Relaxed structures: HfZrTiGeO8

A uniaxial stress strained HfZrTiGeO8 along [001]. Positive strain is tensile. Indices refer to the conventional cell of the ordered crystal (I-4). The atoms and the rest of the lattice relaxed, so that the only stress is the imposed one.

HfZrTiGeO8 (I-4), -1.5% uniaxial strain along [001], relaxed in PBEsol (GPAW):
{"group": "I-4", "cell": {"a": 4.924, "c": 10.27}, "sites": [["Ge", "2a", 0, 0, 0], ["Hf", "2b", 0, 0, 0.5], ["O", "8g", 0.1795, 0.2214, 0.3364], ["O", "8g", 0.1858, 0.7466, 0.9128], ["Ti", "2c", 0, 0.5, 0.25], ["Zr", "2d", 0, 0.5, 0.75]]}

HfZrTiGeO8 (I-4), -0.75% uniaxial strain along [001], relaxed in PBEsol (GPAW):
{"group": "I-4", "cell": {"a": 4.915, "c": 10.349}, "sites": [["Ge", "2a", 0, 0, 0], ["Hf", "2b", 0, 0, 0.5], ["O", "8g", 0.1796, 0.2212, 0.336], ["O", "8g", 0.1859, 0.7462, 0.9132], ["Ti", "2c", 0, 0.5, 0.25], ["Zr", "2d", 0, 0.5, 0.75]]}

HfZrTiGeO8 (I-4), +0.75% uniaxial strain along [001], relaxed in PBEsol (GPAW):
{"group": "I-4", "cell": {"a": 4.899, "c": 10.505}, "sites": [["Ge", "2a", 0, 0, 0], ["Hf", "2b", 0, 0, 0.5], ["O", "8g", 0.1798, 0.2209, 0.3352], ["O", "8g", 0.1862, 0.7455, 0.9142], ["Ti", "2c", 0, 0.5, 0.25], ["Zr", "2d", 0, 0.5, 0.75]]}

HfZrTiGeO8 (I-4), +1.5% uniaxial strain along [001], relaxed in PBEsol (GPAW):
{"group": "I-4", "cell": {"a": 4.891, "c": 10.583}, "sites": [["Ge", "2a", 0, 0, 0], ["Hf", "2b", 0, 0, 0.5], ["O", "8g", 0.1799, 0.2207, 0.3348], ["O", "8g", 0.1863, 0.7451, 0.9146], ["Ti", "2c", 0, 0.5, 0.25], ["Zr", "2d", 0, 0.5, 0.75]]}

HfZrTiGeO8 (I-4), +1.5% uniaxial strain along [001], other dimensions held, relaxed in PBEsol (GPAW):
{"group": "I-4", "cell": {"a": 4.907, "c": 10.583}, "sites": [["Ge", "2a", 0, 0, 0], ["Hf", "2b", 0, 0, 0.5], ["O", "8g", 0.1795, 0.2205, 0.3345], ["O", "8g", 0.1858, 0.7447, 0.9149], ["Ti", "2c", 0, 0.5, 0.25], ["Zr", "2d", 0, 0.5, 0.75]]}
